Computed properties of Na3InI5Cl (P1)

Na3InI5Cl was modelled from Na3InCl6 (R-3) by replacing 83.3% of the Cl by I in an ordered pattern.

How was it computed?
r2SCAN: meta-GGA DFT (our DFT code), gave the structure
HSE06: hybrid DFT (our DFT code), at the r2SCAN geometry
PBEsol: plane-wave DFT (our DFT code), relaxed for itself

Computing times, on virtual CPUs of a shared Intel Xeon server
Method | k-points | One run
r2SCAN (our DFT code) | 5×5×5 | 6.6 min on 2 CPUs
PBEsol (our DFT code) | 5×5×5 | 4.5 min on 2 CPUs
r2SCAN+D3(BJ)-ATM (our DFT code) | 5×5×5 | 2.4 min on 2 CPUs
TASK (VASP) | 5×5×5 | not given
HSE06 (our DFT code) | 3×3×3 | 2.3 min on 2 CPUs
One run is the wall time to compute the 10-atom cell from scratch, at fixed geometry with those k-points, plus any analysis of its bands, orbitals and charges, which differs between methods.

Spin-orbit coupling is left out of the properties listed below, though the crystal holds I. The formation energy's elemental references include the I2 molecule.

Where are the atoms?
The crystal is triclinic (P1). Its primitive cell in POSCAR format:
Na3InI5Cl
1.0
3.8296 2.4824 6.6988
-4.0132 2.3408 6.8583
-0.2146 -4.4078 6.6346
Na I Cl In
3 5 1 1
Direct
0.9623 0.0207 0.9833
0.6998 0.6721 0.7074
0.3387 0.2994 0.2416
0.7303 0.1193 0.4172
0.2723 0.8804 0.595
0.139 0.3806 0.7794
0.8658 0.6031 0.2817
0.3761 0.7208 0.1336
0.6181 0.3107 0.8482
0.4977 0.4929 0.5128

What does the calculation predict?
Property | r2SCAN | HSE06 | PBEsol
Band gap (eV) | 2.07 | 2.56 | 1.66
Formation energy (eV/atom) | −1.329 | n/a | −1.174
Volume per atom (Å³) | 35.95 | n/a | 35.04
Mean static permittivity | 9.2 | n/a | n/a

In r2SCAN the valence edge is mainly I p; the conduction edge is mainly In s and I p.

What is known of its stability?
At 0 K, r2SCAN finds no imaginary vibration at the zone centre, though PBEsol finds a vibration that is very soft or unstable. Its r2SCAN energy of mixing from Na3InCl6 and Na3InI6 in the R-3 structure is +9 meV/atom.